HfCo2Ga (Pm-3m)

HfCo2Ga was modelled from HfCo2Ga (Fm-3m) by rearranging the Ga and Hf atoms into a pattern of space group Pm-3m.

How was it computed?
VASP relaxed the cell in PBEsol, with PBE PAW potentials (Co, Ga_d, Hf_pv), a 450 eV cutoff, Gaussian smearing of 0.1 eV. A copy was also relaxed with the machine-learned potential PET-OMat-S.

Computing times, on virtual CPUs of a shared Intel Xeon server
Method | k-points | One run
PBEsol (VASP) | 5×5×5 | not given
SCAN+rVV10 (VASP) | 5×5×5 | not given
r2SCAN (VASP) | 5×5×5 | not given
PET-OMat-S | n/a | under 1 s on 1 CPU
PBEsol+DMFT (w2dynamics) | 6×6×6 | 9.4 min on 8 CPUs
One run is the wall time to compute the 16-atom cell from scratch, at fixed geometry with those k-points, plus any analysis of its bands, orbitals and charges, which differs between methods. DMFT's k-points and times are for primitive cells, which can have fewer atoms, and one run covers its bands and all the iterations of its loop.

The orbital moments come from the runs for the magnetic anisotropy, which add spin-orbit coupling to each method's collinear density on a finer k-mesh than the one listed (in the first method, 8×8×8), with the spins along a cube axis. The element is Co. Such a moment is a mean over its atoms, is positive along an atom's spin, and counts only what lies near the atom, in a way that differs between programs. In tests, PBEsol's were about right for Ni, but 25 to 40% below the measured ones for Fe and Co. Bulk HfCo2Ga (Pm-3m order) was computed with parallel spins. At its relaxed geometry under PBEsol, the lower of two antiparallel starts ends within 15 meV per magnetic atom, so the true order is left open.

What does the calculation predict?
Method | Formation energy (eV/atom) | Spin moment per atom (μB) | Volume per atom (Å³) | Orbital moment of the most magnetic element (μB)
PBEsol | −0.420 | 0.28 | 13.30 | 0.030
PET-OMat-S | −0.388 | n/a | 13.89 | n/a

It has no band gap in PBEsol, and the states at the Fermi level are mainly Co d. LDA in the program GPAW disagrees on the spin moment per atom, giving 0.00 μB. Dynamical mean-field theory (PBEsol+DMFT in w2dynamics; U = 7.3 eV and J = 0.88 eV on Co d) describes the paramagnet at 600 K. Such results depend on U and J. The paramagnet is a Fermi liquid. It has a mass enhancement of 1.5 and no large unscreened d moment.

What has been measured?
A sample of this composition has been made, with a cell that fits Fm-3m (quoted by Kandpal, 2006).

What is known of its stability?
At 0 K, PET-OMat-S finds no imaginary vibration at the zone centre. In PBEsol another ordering, of space group Fm-3m, lies 106 meV/atom lower.

Where are the atoms?
The crystal is cubic (Pm-3m). Its primitive cell in POSCAR format:
HfCo2Ga
1.0
5.9695 0 0
0 -5.9695 0
0 0 -5.9695
Co Ga Hf
8 4 4
Direct
0.2582 0.7418 0.7582
0.2582 0.2582 0.2418
0.7418 0.7418 0.2418
0.7418 0.2582 0.7582
0.7418 0.2582 0.2418
0.7418 0.7418 0.7582
0.2582 0.2582 0.7582
0.2582 0.7418 0.2418
0.5 0.5 0.5
0.5 0 0
0 0.5 0
0.5 0.5 0
0 0 0.5
0 0 0
0 0.5 0.5
0.5 0 0.5